Trigonal Ti2Ni5 from first principles

Ti2Ni5 was built from Ti2Al5 (R-3m; itself made from Al by substitution) by replacing Al by Ni.

Structure relaxed by r2SCAN in the program VASP. Relaxed separately: PBEsol (VASP) and the machine-learned potential MACE-MPA-0.

Computing times, on virtual CPUs of a shared Intel Xeon server
Method | k-points | One run
r2SCAN (VASP) | 17×17×17 | 18 min on 16 CPUs
PBEsol (VASP) | 17×17×17 | 6.9 min on 16 CPUs
MACE-MPA-0 | n/a | under 1 s on 1 CPU
One run is the wall time to compute the 7-atom cell from scratch, at fixed geometry with those k-points, plus any analysis of its bands, orbitals and charges, which differs between methods.

r2SCAN tends to overstate a metal's moments. The density of states is a broadened average over interpolated bands, and can be 20% or more from the value at the Fermi level itself. Bulk Ti2Ni5 was computed with parallel spins. At its relaxed geometry under PBEsol, one antiparallel start ends about 40 meV per magnetic atom higher, and no other order was tried.

Trigonal, R-3m (No. 166, hexagonal axes), with a = 2.593 Å, c = 43.953 Å
Ni 6c (0, 0, 0.4225), 6c (0, 0, 0.2893), 3a (0, 0, 0)
Ti 6c (0, 0, 0.1376)

Property | Method and value
Formation energy (eV/atom) | r2SCAN gives 0.088, PBEsol gives 0.047, MACE-MPA-0 gives 0.056
Spin moment per atom (μB) | r2SCAN gives 0.34, PBEsol gives 0.29
Volume per atom (Å³) | r2SCAN gives 12.19, PBEsol gives 11.89, MACE-MPA-0 gives 12.27
Bulk modulus (GPa) | MACE-MPA-0 gives 166
Density of states at E_F (states/eV per atom) | r2SCAN gives 1.00, PBEsol gives 1.46

It has no band gap in r2SCAN, and the states at the Fermi level are mainly Ni d and Ti d. The force field EAM disagrees on the bulk modulus, giving 106 GPa.

At 0 K, MACE-MPA-0 finds no imaginary vibration at the zone centre. In r2SCAN it is unstable against its elements.